Relaxed structures: Pb2SSe

One point defect at a time was put into Pb2SSe: Se vacancy; S-on-Se antisite; Pb vacancy. The perfect cell has 28 atoms. Its lattice was held, and the atoms relaxed.

A neutral Se vacancy in Pb2SSe (R-3m), 28-atom cell, relaxed in PBE (VASP):
{"group": "R-3", "cell": {"a": 11.434, "c": 21.176}, "sites": [["Pb", "6c", 0, 0, 0.2525], ["Pb", "18f", 0.0452, 0.2305, 0.4145], ["Pb", "18f", 0.0495, 0.2392, 0.9198], ["S", "3a", 0, 0, 0], ["S", "18f", 0.0417, 0.238, 0.6676], ["Se", "18f", 0.0507, 0.241, 0.1669]]}

A neutral Se vacancy in Pb2SSe (R-3m), 28-atom cell, relaxed in LDA (CP2K):
{"group": "R-3", "cell": {"a": 11.051, "c": 20.449}, "sites": [["Pb", "6c", 0, 0, 0.2523], ["Pb", "18f", 0.0438, 0.2278, 0.4148], ["Pb", "18f", 0.0499, 0.2391, 0.9195], ["S", "3a", 0, 0, 0], ["S", "18f", 0.0405, 0.2385, 0.668], ["Se", "18f", 0.0511, 0.2412, 0.167]]}

A neutral S-on-Se antisite in Pb2SSe (R-3m), 28-atom cell, relaxed in PBE (VASP):
{"group": "R-3", "cell": {"a": 11.434, "c": 21.176}, "sites": [["Pb", "6c", 0, 0, 0.253], ["Pb", "18f", 0.0469, 0.2337, 0.4149], ["Pb", "18f", 0.0488, 0.2392, 0.9202], ["S", "3a", 0, 0, 0], ["S", "3b", 0, 0, 0.5], ["S", "18f", 0.0454, 0.2384, 0.6672], ["Se", "18f", 0.0487, 0.2388, 0.1668]]}

A neutral S-on-Se antisite in Pb2SSe (R-3m), 28-atom cell, relaxed in LDA (CP2K):
{"group": "R-3", "cell": {"a": 11.051, "c": 20.449}, "sites": [["Pb", "6c", 0, 0, 0.253], ["Pb", "18f", 0.0464, 0.2335, 0.4148], ["Pb", "18f", 0.0486, 0.2389, 0.9201], ["S", "3a", 0, 0, 0], ["S", "3b", 0, 0, 0.5], ["S", "18f", 0.0452, 0.2386, 0.6673], ["Se", "18f", 0.0487, 0.2387, 0.1668]]}

A neutral Pb vacancy in Pb2SSe (R-3m), 28-atom cell, relaxed in PBE (VASP):
{"group": "R3", "cell": {"a": 11.434, "c": 21.176}, "sites": [["Pb", "3a", 0, 0, 0.2535], ["Pb", "9b", 0.0442, 0.2353, 0.9186], ["Pb", "9b", 0.0516, 0.2441, 0.413], ["Pb", "9b", 0.1397, 0.7066, 0.2529], ["Pb", "9b", 0.1431, 0.7194, 0.7464], ["S", "3a", 0, 0, 0.0033], ["S", "9b", 0.0559, 0.2587, 0.6648], ["S", "9b", 0.1388, 0.7104, 0], ["Se", "3a", 0, 0, 0.4983], ["Se", "9b", 0.046, 0.238, 0.169], ["Se", "9b", 0.1389, 0.7216, 0.5014]]}

A neutral Pb vacancy in Pb2SSe (R-3m), 28-atom cell, relaxed in LDA (CP2K):
{"group": "R3", "cell": {"a": 11.051, "c": 20.449}, "sites": [["Pb", "3a", 0, 0, 0.2536], ["Pb", "9b", 0.0443, 0.2356, 0.9199], ["Pb", "9b", 0.0523, 0.2445, 0.4132], ["Pb", "9b", 0.1385, 0.7056, 0.252], ["Pb", "9b", 0.143, 0.7197, 0.7472], ["S", "3a", 0, 0, 0.0029], ["S", "9b", 0.054, 0.2545, 0.6652], ["S", "9b", 0.1398, 0.7117, 0.9997], ["Se", "3a", 0, 0, 0.4981], ["Se", "9b", 0.0467, 0.2385, 0.1685], ["Se", "9b", 0.1415, 0.7197, 0.5005]]}
